Relaxed structures: Ta3AlC2

The amount of Zn in Ta3AlC2 was varied, by putting it in place of one Al atom in cells of 48 and 24 atoms. In each cell the atoms and the lattice relaxed.

Zn substituting for Al in Ta3AlC2 (P63/mmc), 12.5% Zn, relaxed in PBE (Quantum ESPRESSO):
{"group": "P-6m2", "cell": {"a": 6.204, "c": 19.234}, "sites": [["Al", "1b", 0, 0, 0.5], ["Al", "3j", 0.001, 0.5005, 0], ["Al", "3k", 0.5001, 0.0001, 0.5], ["C", "2h", "1/3", "2/3", 0.1811], ["C", "2i", "2/3", "1/3", 0.3183], ["C", "6n", 0.1667, 0.3334, 0.3182], ["C", "6n", 0.3333, 0.1666, 0.1814], ["Ta", "2g", 0, 0, 0.2496], ["Ta", "2h", "1/3", "2/3", 0.3841], ["Ta", "2i", "2/3", "1/3", 0.1162], ["Ta", "6n", 0.0001, 0.5001, 0.2495], ["Ta", "6n", 0.1664, 0.3328, 0.1162], ["Ta", "6n", 0.3334, 0.1667, 0.384], ["Zn", "1a", 0, 0, 0]]}

Zn substituting for Al in Ta3AlC2 (P63/mmc), 25% Zn, relaxed in PBE (Quantum ESPRESSO):
{"group": "P-6m2", "cell": {"a": 3.11, "c": 38.308}, "sites": [["Al", "1b", 0, 0, 0.5], ["Al", "2g", 0, 0, 0.2491], ["C", "2h", "1/3", "2/3", 0.1586], ["C", "2h", "1/3", "2/3", 0.3403], ["C", "2i", "2/3", "1/3", 0.0894], ["C", "2i", "2/3", "1/3", 0.4089], ["Ta", "2g", 0, 0, 0.1238], ["Ta", "2g", 0, 0, 0.3746], ["Ta", "2h", "1/3", "2/3", 0.058], ["Ta", "2h", "1/3", "2/3", 0.4418], ["Ta", "2i", "2/3", "1/3", 0.1911], ["Ta", "2i", "2/3", "1/3", 0.3074], ["Zn", "1a", 0, 0, 0]]}
